Relaxed structures: Ge3Si2

One point defect at a time was put into Ge3Si2: Ge-on-Si antisite (next to 4 Ge); Ge vacancy (next to 4 Si); Si interstitial. The perfect cell has 30 atoms. Its lattice was held, and the atoms relaxed.

Ge3Si2 (R-3m), relaxed in PBEsol (GPAW):
{"group": "R-3m", "cell": {"a": 3.947, "c": 48.349}, "sites": [["Ge", "6c", 0, 0, 0.1237], ["Ge", "6c", 0, 0, 0.2758], ["Ge", "6c", 0, 0, 0.4746], ["Si", "6c", 0, 0, 0.074], ["Si", "6c", 0, 0, 0.3257]]}

A neutral Ge-on-Si antisite (next to 4 Ge) in Ge3Si2 (R-3m), 30-atom cell, relaxed in PBEsol (GPAW):
30
Lattice="-5.9207 -3.4183 0 -5.9207 3.4183 0 1.9736 -1.1394 -16.1164" pbc="T T T"
Si -7.89 0.003 -15.757
Si -3.947 -0.005 -15.757
Si -0.004 0.002 -15.758
Ge -7.864 0.018 -13.348
Ge -3.947 -0.035 -13.348
Ge -0.03 0.017 -13.348
Si -5.921 -1.14 -12.538
Si -1.973 -1.139 -12.538
Ge -3.947 2.279 -12.536
Ge -5.921 -1.14 -10.136
Ge -1.973 -1.139 -10.136
Ge -3.947 2.279 -10.094
Ge -3.947 -2.272 -9.275
Ge -5.926 1.136 -9.275
Ge -1.968 1.136 -9.274
Ge -3.946 -2.274 -6.825
Ge -5.924 1.137 -6.825
Ge -1.971 1.138 -6.825
Ge -7.897 -0.001 -5.975
Ge -3.947 0.003 -5.975
Ge 0.002 -0.001 -5.98
Si -7.895 -0.001 -3.577
Si -3.947 0.001 -3.577
Si 0.001 -0.001 -3.583
Ge -5.921 -1.142 -2.788
Ge -1.972 -1.138 -2.788
Ge -3.949 2.28 -2.784
Si -5.921 -1.142 -0.376
Si -1.972 -1.138 -0.376
Si -3.949 2.28 -0.373

A neutral Ge vacancy (next to 4 Si) in Ge3Si2 (R-3m), 30-atom cell, relaxed in PBEsol (GPAW):
29
Lattice="-5.9207 -3.4183 0 -5.9207 3.4183 0 1.9736 -1.1394 -16.1164" pbc="T T T"
Si -5.961 -3.262 -15.676
Si -1.974 -3.264 -15.679
Si -3.969 0.285 -15.342
Ge -7.879 -0.099 -13.275
Ge -0.049 -0.106 -13.272
Si -3.966 1.78 -12.957
Si -5.707 -1.139 -12.621
Si -2.249 -1.122 -12.637
Ge -3.961 2.085 -10.413
Ge -5.915 -1.227 -10.212
Ge -1.993 -1.233 -10.231
Ge -3.953 -2.432 -9.389
Ge -2.007 1.045 -9.346
Ge -5.913 1.053 -9.329
Ge -3.957 -2.327 -6.89
Ge -1.992 1.14 -6.861
Ge -5.931 1.149 -6.837
Ge -3.959 -0.027 -5.973
Ge -5.938 -3.396 -5.934
Ge -7.906 -0.003 -5.941
Si -5.938 -3.317 -3.498
Si -3.96 0.05 -3.527
Si -7.908 0.059 -3.509
Ge -9.905 -1.082 -2.713
Ge -1.969 -1.076 -2.703
Ge -5.934 -1.02 -2.617
Si -9.92 -0.988 -0.268
Si -1.963 -0.984 -0.262
Si -5.939 -0.905 -0.128

A neutral Si interstitial in Ge3Si2 (R-3m), 30-atom cell, relaxed in PBEsol (GPAW):
31
Lattice="-5.9207 -3.4183 0 -5.9207 3.4183 0 1.9736 -1.1394 -16.1164" pbc="T T T"
Si -7.985 -0.066 -15.752
Si -4.066 -0.06 -15.718
Si -0.113 -0.047 -15.747
Ge -7.909 -0.014 -13.353
Ge -3.998 -0.02 -13.323
Ge -0.033 -0.02 -13.347
Si -2.013 -1.151 -12.574
Si -3.96 2.275 -12.588
Si -5.955 -1.173 -12.547
Ge -5.918 -1.163 -10.167
Ge -9.831 -1.117 -10.207
Ge -1.989 -1.124 -10.188
Ge -5.897 1.155 -9.471
Ge -7.893 -2.273 -9.304
Ge -3.934 -2.28 -9.306
Ge -5.904 1.149 -7.073
Ge -7.861 -2.269 -6.85
Ge -3.915 -2.259 -6.851
Ge -7.822 0.037 -6.07
Ge -3.969 0.047 -6.088
Ge 0.034 -0.043 -6.088
Si -6.736 0.664 -4.018
Si -0.051 -0.269 -3.704
Si -4.211 0.089 -3.706
Ge -5.876 -1.422 -2.771
Ge -2.195 -0.964 -2.785
Ge -3.974 2.262 -2.719
Si -7.902 -0.007 -2.005
Si -2.072 -1.204 -0.356
Si -6.032 -1.187 -0.34
Si -4.092 2.199 -0.308
